Relaxed structures: MnFe5Al4

In MnFe5Al4, every Al atom was replaced by Ga, In or Tl. Each began in the structure of MnFe5Al4, and the atoms and the lattice relaxed within its symmetry.

MnFe5Al4 (P4/mmm), spin-polarized, relaxed in HISS (doubtful):
{"group": "P4/mmm", "cell": {"a": 3.164, "c": 13.89}, "sites": [["Al", "2g", 0, 0, 0.1999], ["Al", "2g", 0, 0, 0.4003], ["Fe", "1d", 0.5, 0.5, 0.5], ["Fe", "2h", 0.5, 0.5, 0.1052], ["Fe", "2h", 0.5, 0.5, 0.304], ["Mn", "1a", 0, 0, 0]]}

MnFe5Ga4 (P4/mmm), spin-polarized, relaxed in HISS (doubtful):
{"group": "P4/mmm", "cell": {"a": 3.233, "c": 13.671}, "sites": [["Fe", "1d", 0.5, 0.5, 0.5], ["Fe", "2h", 0.5, 0.5, 0.1047], ["Fe", "2h", 0.5, 0.5, 0.3044], ["Ga", "2g", 0, 0, 0.1997], ["Ga", "2g", 0, 0, 0.4005], ["Mn", "1a", 0, 0, 0]]}

MnFe5Tl4 (P4/mmm), spin-polarized, unstable to distortion according to a learned potential, relaxed in HISS (doubtful):
{"group": "P4/mmm", "cell": {"a": 3.417, "c": 16.281}, "sites": [["Fe", "1d", 0.5, 0.5, 0.5], ["Fe", "2h", 0.5, 0.5, 0.0814], ["Fe", "2h", 0.5, 0.5, 0.2839], ["Mn", "1a", 0, 0, 0], ["Tl", "2g", 0, 0, 0.1824], ["Tl", "2g", 0, 0, 0.3917]]}

MnFe5Tl4 (P4/mmm), held on the lattice of MnFe5Al4, spin-polarized, relaxed in PBEsol:
{"group": "P4/mmm", "cell": {"a": 2.814, "c": 14.233}, "sites": [["Fe", "1d", 0.5, 0.5, 0.5], ["Fe", "2h", 0.5, 0.5, 0.0792], ["Fe", "2h", 0.5, 0.5, 0.2912], ["Mn", "1a", 0, 0, 0], ["Tl", "2g", 0, 0, 0.186], ["Tl", "2g", 0, 0, 0.3955]]}

MnFe5Tl4 (P4/mmm), held on the lattice of MnFe5Al4, spin-polarized, relaxed in HSE06 (doubtful):
{"group": "P4/mmm", "cell": {"a": 2.95, "c": 15.05}, "sites": [["Fe", "1d", 0.5, 0.5, 0.5], ["Fe", "2h", 0.5, 0.5, 0.0796], ["Fe", "2h", 0.5, 0.5, 0.2888], ["Mn", "1a", 0, 0, 0], ["Tl", "2g", 0, 0, 0.1821], ["Tl", "2g", 0, 0, 0.3965]]}
